Tetragonal Ta8Cr from first principles

This crystal was built from V8Cr (I4/mmm) by replacing V by Mn, then replacing Mn by Ta.

How was it computed?
Structure relaxed by PBEsol in the program VASP. Relaxed separately: the hybrid HSE06 (our DFT code), the machine-learned potential PET-OMat-S and r2SCAN (our DFT code).

Computing times, on virtual CPUs of a shared AMD EPYC server
Method | k-points | One run
PBEsol (VASP) | 11×11×11 | not given
r2SCAN (our DFT code) | 11×11×11 | 80 s on 1 CPU
HSE12s (our DFT code) | 10×10×10 | 2 min on 16 CPUs
HSE06 (our DFT code) | 10×10×10 | 80 s on 16 CPUs
PET-OMat-S | n/a | under 1 s on 1 CPU
One run is the wall time to compute the 9-atom cell from scratch, at fixed geometry with those k-points, plus any analysis of its bands, orbitals and charges, which differs between methods.

The properties listed below are for a state with no moment on Cr. HSE06 tends to make a metal's bands too wide and its moments too large, so a GGA is often nearer to measurement. The density of states is a broadened average over interpolated bands, and can be 20% or more from the value at the Fermi level itself.

Where are the atoms?
The crystal is tetragonal (I4/mmm). Its primitive cell in POSCAR format:
Ta8Cr
1.0
0 0 -3.229
4.8657 -4.8657 -1.6145
-4.8657 -4.8657 1.6145
Ta Cr
8 1
Direct
0.6596 0 0.3191
0.3404 0 0.6809
0.3404 0.3191 0
0.6596 0.6809 0
0.6674 0.3326 0.6674
0.3326 0.6674 0.3326
0 0.6674 0.6674
0 0.3326 0.3326
0 0 0

What is known of its stability?
At 0 K, r2SCAN finds no imaginary vibration at the zone centre. In PBEsol it is unstable against its elements.

What does the calculation predict?
Property | PBEsol | HSE06 | PET-OMat-S | r2SCAN
Formation energy (eV/atom) | 0.035 | 0.128 | 0.025 | 0.062
Volume per atom (Å³) | 16.99 | 17.40 | 17.58 | 17.34
Bulk modulus (GPa) | n/a | n/a | 192 | 206
Density of states at E_F (states/eV per atom) | 1.24 | 0.99 | n/a | 1.18
Shear modulus (GPa) | n/a | n/a | 40 | 64
Debye temperature from elasticity (K) | n/a | n/a | 206 | 260
Highest phonon at Γ (cm⁻¹) | n/a | n/a | 188 | 203

It has no band gap in PBEsol, and the states at the Fermi level are mainly Ta d. It has none in HSE12s or HSE06 either.